Relaxed structures: C6F4I2

Hydrostatic pressure was applied to C6F4I2. The atoms and the lattice relaxed at each pressure.

C6F4I2 (P21/c), at 0.5 GPa, relaxed in HSE06+D3 (VASP):
{"group": "P2_1/c", "cell": {"a": 7.981, "b": 5.97, "c": 9.058, "beta": 100.48}, "sites": [["C", "4e", 0.0287, 0.6975, 0.4311], ["C", "4e", 0.1377, 0.1263, 0.076], ["C", "4e", 0.164, 0.5734, 0.5059], ["F", "4e", 0.0617, 0.6122, 0.8639], ["F", "4e", 0.322, 0.6495, 0.5091], ["I", "4e", 0.3398, 0.1892, 0.6874]]}

C6F4I2 (P21/c), at 0.5 GPa, relaxed in rVV10 (our DFT code):
{"group": "P2_1/c", "cell": {"a": 7.812, "b": 5.876, "c": 8.821, "beta": 99.56}, "sites": [["C", "4e", 0.0333, 0.7036, 0.4318], ["C", "4e", 0.1385, 0.1343, 0.0759], ["C", "4e", 0.1695, 0.5716, 0.5068], ["F", "4e", 0.0713, 0.5996, 0.8639], ["F", "4e", 0.3344, 0.6461, 0.5105], ["I", "4e", 0.3448, 0.1672, 0.6876]]}

C6F4I2 (P21/c), at 0.5 GPa, relaxed in r2SCAN+D3(BJ) (our DFT code):
{"group": "P2_1/c", "cell": {"a": 7.865, "b": 5.927, "c": 8.83, "beta": 99.91}, "sites": [["C", "4e", 0.0326, 0.7017, 0.433], ["C", "4e", 0.1372, 0.1325, 0.0753], ["C", "4e", 0.1677, 0.5713, 0.5075], ["F", "4e", 0.0695, 0.6056, 0.8674], ["F", "4e", 0.3287, 0.6444, 0.5115], ["I", "4e", 0.3401, 0.1737, 0.6865]]}

C6F4I2 (P21/c), at 1 GPa, relaxed in HSE06+D3 (VASP):
{"group": "P2_1/c", "cell": {"a": 7.895, "b": 5.92, "c": 8.857, "beta": 100.1}, "sites": [["C", "4e", 0.0292, 0.7006, 0.4313], ["C", "4e", 0.1388, 0.1284, 0.076], ["C", "4e", 0.1655, 0.5745, 0.5062], ["F", "4e", 0.0627, 0.6064, 0.864], ["F", "4e", 0.3252, 0.6515, 0.5097], ["I", "4e", 0.3425, 0.1845, 0.6876]]}

C6F4I2 (P21/c), at 1 GPa, relaxed in rVV10 (our DFT code):
{"group": "P2_1/c", "cell": {"a": 7.769, "b": 5.857, "c": 8.667, "beta": 99.32}, "sites": [["C", "4e", 0.0334, 0.7055, 0.4321], ["C", "4e", 0.1392, 0.1355, 0.0756], ["C", "4e", 0.1701, 0.5723, 0.5069], ["F", "4e", 0.0715, 0.5962, 0.8641], ["F", "4e", 0.3358, 0.6475, 0.5109], ["I", "4e", 0.3464, 0.1647, 0.6872]]}

C6F4I2 (P21/c), at 1 GPa, relaxed in r2SCAN+D3(BJ) (our DFT code):
{"group": "P2_1/c", "cell": {"a": 7.804, "b": 5.889, "c": 8.671, "beta": 99.66}, "sites": [["C", "4e", 0.0329, 0.7039, 0.433], ["C", "4e", 0.1381, 0.1341, 0.0751], ["C", "4e", 0.1688, 0.572, 0.5074], ["F", "4e", 0.07, 0.6015, 0.8669], ["F", "4e", 0.331, 0.6456, 0.5114], ["I", "4e", 0.3424, 0.1702, 0.6862]]}

C6F4I2 (P21/c), at 1.5 GPa, relaxed in HSE06+D3 (VASP):
{"group": "P2_1/c", "cell": {"a": 7.793, "b": 5.868, "c": 8.747, "beta": 99.69}, "sites": [["C", "4e", 0.0311, 0.7027, 0.4315], ["C", "4e", 0.1392, 0.1312, 0.0762], ["C", "4e", 0.1679, 0.5738, 0.5067], ["F", "4e", 0.0666, 0.6026, 0.864], ["F", "4e", 0.33, 0.6501, 0.5107], ["I", "4e", 0.3437, 0.1782, 0.688]]}

C6F4I2 (P21/c), at 1.5 GPa, relaxed in rVV10 (our DFT code):
{"group": "P2_1/c", "cell": {"a": 7.735, "b": 5.84, "c": 8.543, "beta": 99.18}, "sites": [["C", "4e", 0.0334, 0.7069, 0.4322], ["C", "4e", 0.1397, 0.1367, 0.0753], ["C", "4e", 0.1707, 0.5726, 0.5069], ["F", "4e", 0.0717, 0.5937, 0.8638], ["F", "4e", 0.337, 0.6481, 0.5109], ["I", "4e", 0.3478, 0.1624, 0.6866]]}

C6F4I2 (P21/c), at 1.5 GPa, relaxed in r2SCAN+D3(BJ) (our DFT code):
{"group": "P2_1/c", "cell": {"a": 7.73, "b": 5.85, "c": 8.584, "beta": 99.29}, "sites": [["C", "4e", 0.0342, 0.7055, 0.4331], ["C", "4e", 0.1384, 0.136, 0.0752], ["C", "4e", 0.1703, 0.5717, 0.5076], ["F", "4e", 0.0727, 0.5986, 0.8667], ["F", "4e", 0.3343, 0.6448, 0.5118], ["I", "4e", 0.3434, 0.1658, 0.6861]]}

C6F4I2 (P21/c), at 2 GPa, relaxed in HSE06+D3 (VASP):
{"group": "P2_1/c", "cell": {"a": 7.769, "b": 5.851, "c": 8.584, "beta": 99.65}, "sites": [["C", "4e", 0.0305, 0.7044, 0.4315], ["C", "4e", 0.1401, 0.1323, 0.0757], ["C", "4e", 0.168, 0.5746, 0.5063], ["F", "4e", 0.0655, 0.5992, 0.8637], ["F", "4e", 0.3304, 0.6519, 0.5101], ["I", "4e", 0.3458, 0.176, 0.6872]]}

C6F4I2 (P21/c), at 2 GPa, relaxed in rVV10 (our DFT code):
{"group": "P2_1/c", "cell": {"a": 7.701, "b": 5.816, "c": 8.449, "beta": 99.0}, "sites": [["C", "4e", 0.0336, 0.7083, 0.4323], ["C", "4e", 0.1401, 0.1377, 0.0753], ["C", "4e", 0.1712, 0.5731, 0.507], ["F", "4e", 0.0722, 0.5911, 0.8636], ["F", "4e", 0.3381, 0.6491, 0.5111], ["I", "4e", 0.3489, 0.1605, 0.6866]]}

C6F4I2 (P21/c), at 2 GPa, relaxed in r2SCAN+D3(BJ) (our DFT code):
{"group": "P2_1/c", "cell": {"a": 7.723, "b": 5.839, "c": 8.428, "beta": 99.39}, "sites": [["C", "4e", 0.033, 0.7071, 0.4331], ["C", "4e", 0.1394, 0.1366, 0.0746], ["C", "4e", 0.1701, 0.5728, 0.5072], ["F", "4e", 0.0704, 0.5958, 0.8661], ["F", "4e", 0.3338, 0.6471, 0.511], ["I", "4e", 0.3458, 0.165, 0.6852]]}
